VMoSe2Te2 (P3m1)

This crystal was modelled from WMoSe2Te2 (P3m1; itself made from WSe2 by substitution) by replacing W by V.

PBE+D3(BJ): plane-wave DFT (VASP), gave the structure

Computing times, on virtual CPUs of a shared server
Method | k-points | One run
PBE+D3(BJ) (VASP) | 14×14×3 | 3.5 min on 4 CPUs
One run is the wall time to compute the 6-atom cell from scratch, at fixed geometry with those k-points, plus any analysis of its bands, orbitals and charges, which differs between methods.

The density of states is a broadened average over interpolated bands, and can be 20% or more from the value at the Fermi level itself. The spins were started parallel, and another order may lie lower.

The crystal is trigonal, P3m1 (No. 156), with a = 3.401 Å, c = 12.934 Å. Its sites are Se 1a (0, 0, 0.6240), 1b (1/3, 2/3, 0.1202); Mo 1a (0, 0, 0.2447); Te 1a (0, 0, 0.8819), 1b (1/3, 2/3, 0.3896); V 1b (1/3, 2/3, 0.7396).

Property | PBE+D3(BJ)
Formation energy (eV/atom) | −0.472
Spin moment per atom (μB) | 0.13
Volume per atom (Å³) | 21.60
Density of states at E_F (states/eV per atom) | 0.28

It has no band gap in PBE+D3(BJ), and the states at the Fermi level are mainly V d.